Zr2Ta2C2PN (P4/mmm)

This crystal was derived from HfNbCN (P4/mmm; itself made from HfN by substitution) by replacing Hf by Zr, then replacing Nb by Ta, then making a 1 + 1 superlattice of N and P (001) planes (on the ordered crystal's own axes).

How was it computed?
PBEsol: plane-wave DFT (Quantum ESPRESSO), gave the structure
MACE-MPA-0: machine-learned potential, relaxed for itself

Computing times, on virtual CPUs of a shared Intel Xeon server
Method | k-points | One run
PBEsol (Quantum ESPRESSO) | 10×10×4 | 96 s on 4 CPUs
LAK (VASP) | 10×10×4 | not given
MACE-MPA-0 | n/a | under 1 s on 1 CPU
One run is the wall time to compute the 8-atom cell from scratch, at fixed geometry with those k-points, plus any analysis of its bands, orbitals and charges, which differs between methods.

A machine-learned potential finds that this structure, once disturbed, distorts and gains at least 9 meV per atom. The formation energy's elemental references include diamond-cubic C and orthorhombic P. The density of states is a broadened average over interpolated bands, and can be 20% or more from the value at the Fermi level itself.

What does the calculation predict?
Method | Formation energy (eV/atom) | Volume per atom (Å³) | Bulk modulus (GPa) | Density of states within 0.4 eV of E_F (states/eV per atom)
PBEsol | −0.831 | 12.81 | n/a | 0.35
MACE-MPA-0 | −0.825 | 12.82 | 238 | n/a

It has no band gap in PBEsol, and the states at the Fermi level are mainly Ta d and Zr d.

What is known of its stability?
At 0 K, MACE-MPA-0 finds a vibration that is very soft or unstable.

Where are the atoms?
The crystal is tetragonal, P4/mmm (No. 123), with a = 3.326 Å, c = 9.261 Å. Its sites are C 2h (1/2, 1/2, 0.256); P 1a (0, 0, 0); N 1b (0, 0, 1/2); Ta 2g (0, 0, 0.268); Zr 1c (1/2, 1/2, 0), 1d (1/2, 1/2, 1/2).